Relaxed structures: Gd2Ti2O7

In Gd2Ti2O7, one Gd atom in 8 was replaced by Ca, Ce or Lu. All runs used one cell of 44 atoms, in which the atoms and the lattice relaxed.

Ca substituting for Gd in Gd2Ti2O7 (Fd-3m), 1 in 8, spin-polarized, relaxed in PBEsol:
{"group": "P2/m", "cell": {"a": 7.146, "b": 7.173, "c": 10.122, "beta": 90.36}, "sites": [["Ca", "1c", 0, 0, 0.5], ["Gd", "1b", 0, 0.5, 0], ["Gd", "1e", 0.5, 0.5, 0], ["Gd", "1g", 0.5, 0, 0.5], ["Gd", "4o", 0.2461, 0.2491, 0.7475], ["O", "2m", 0.2489, 0, 0.9222], ["O", "2m", 0.2514, 0, 0.6248], ["O", "2m", 0.257, 0, 0.3205], ["O", "2n", 0.2485, 0.5, 0.8735], ["O", "2n", 0.2503, 0.5, 0.5788], ["O", "2n", 0.2518, 0.5, 0.1677], ["O", "4o", 0.0464, 0.2034, 0.1246], ["O", "4o", 0.0507, 0.3025, 0.3728], ["O", "4o", 0.4539, 0.2975, 0.3753], ["O", "4o", 0.4564, 0.2043, 0.1247], ["Ti", "1a", 0, 0, 0], ["Ti", "1d", 0.5, 0, 0], ["Ti", "1f", 0, 0.5, 0.5], ["Ti", "1h", 0.5, 0.5, 0.5], ["Ti", "4o", 0.2492, 0.2498, 0.2508]]}

Ca substituting for Gd in Gd2Ti2O7 (Fd-3m), 1 in 8, spin-polarized, relaxed in r2SCAN:
{"group": "P2/m", "cell": {"a": 7.185, "b": 7.211, "c": 10.174, "beta": 90.34}, "sites": [["Ca", "1c", 0, 0, 0.5], ["Gd", "1b", 0, 0.5, 0], ["Gd", "1e", 0.5, 0.5, 0], ["Gd", "1g", 0.5, 0, 0.5], ["Gd", "4o", 0.2451, 0.2492, 0.7472], ["O", "2m", 0.249, 0, 0.9231], ["O", "2m", 0.2513, 0, 0.6248], ["O", "2m", 0.2566, 0, 0.3203], ["O", "2n", 0.2486, 0.5, 0.8736], ["O", "2n", 0.2502, 0.5, 0.5779], ["O", "2n", 0.2517, 0.5, 0.1689], ["O", "4o", 0.0473, 0.2025, 0.1247], ["O", "4o", 0.0511, 0.303, 0.3728], ["O", "4o", 0.4529, 0.2983, 0.3753], ["O", "4o", 0.4551, 0.2033, 0.1247], ["Ti", "1a", 0, 0, 0], ["Ti", "1d", 0.5, 0, 0], ["Ti", "1f", 0, 0.5, 0.5], ["Ti", "1h", 0.5, 0.5, 0.5], ["Ti", "4o", 0.2491, 0.2497, 0.251]]}

Ce substituting for Gd in Gd2Ti2O7 (Fd-3m), 1 in 8, spin-polarized, relaxed in PBEsol (doubtful):
44
Lattice="5.0748 0.0002 5.0744 5.0681 -0.0017 -5.0677 -0.0015 10.1413 0.0018" pbc="T T T"
Ti 6.301 1.263 -3.823
Ce 6.33 6.344 -3.798
O 5.065 0.005 -2.999
O 7.599 0.483 -2.527
O 5.536 2.544 -2.532
O 7.606 4.599 -2.517
O 2.53 5.539 -2.527
O 4.585 7.618 -2.524
O 7.61 7.625 -2.513
O 5.064 5.073 -2.045
Ti 6.337 3.784 -1.268
Gd 6.343 8.924 -1.273
Gd 3.77 1.27 -1.234
Gd 8.835 6.337 -1.229
Ti 3.843 6.357 -1.227
O 7.603 2.536 -0.458
O 2.532 7.615 -0.476
O 2.052 0.006 0.005
O 5.066 0.01 0.007
O 8.068 0.004 0.003
O 10.133 2.061 0.009
O 5.065 3.004 0.008
O 3.006 5.074 0.003
O 7.124 5.071 0.01
O 10.124 5.057 0
O 5.064 7.142 0.014
O 10.127 8.082 0.006
O 2.527 2.539 0.478
O 7.601 7.606 0.487
Gd 6.337 1.272 1.274
Ti 3.792 3.799 1.258
Gd 8.874 3.773 1.273
Ti 6.366 6.308 1.314
Gd 3.852 8.861 1.292
Ti 8.842 8.881 1.286
O 5.067 5.07 2.07
O 4.601 2.537 2.544
O 7.602 2.532 2.546
O 5.544 7.609 2.545
O 7.597 9.681 2.545
O 5.064 0 3.009
Ti 3.785 1.262 3.778
Gd 6.316 3.807 3.774
Ti 6.326 8.868 3.822

Lu substituting for Gd in Gd2Ti2O7 (Fd-3m), 1 in 8, spin-polarized, relaxed in PBEsol:
{"group": "P2/m", "cell": {"a": 7.146, "b": 7.145, "c": 10.105, "beta": 90.0}, "sites": [["Gd", "1d", 0.5, 0, 0], ["Gd", "1f", 0, 0.5, 0.5], ["Gd", "1h", 0.5, 0.5, 0.5], ["Gd", "4o", 0.247, 0.2494, 0.7516], ["Lu", "1a", 0, 0, 0], ["O", "2m", 0.2434, 0, 0.8791], ["O", "2m", 0.2467, 0, 0.1693], ["O", "2m", 0.2498, 0, 0.5797], ["O", "2n", 0.2492, 0.5, 0.327], ["O", "2n", 0.2498, 0.5, 0.922], ["O", "2n", 0.25, 0.5, 0.6258], ["O", "4o", 0.0459, 0.2941, 0.1237], ["O", "4o", 0.047, 0.2035, 0.375], ["O", "4o", 0.4523, 0.2029, 0.375], ["O", "4o", 0.4547, 0.2958, 0.125], ["Ti", "1b", 0, 0.5, 0], ["Ti", "1c", 0, 0, 0.5], ["Ti", "1e", 0.5, 0.5, 0], ["Ti", "1g", 0.5, 0, 0.5], ["Ti", "4o", 0.2502, 0.2493, 0.2495]]}
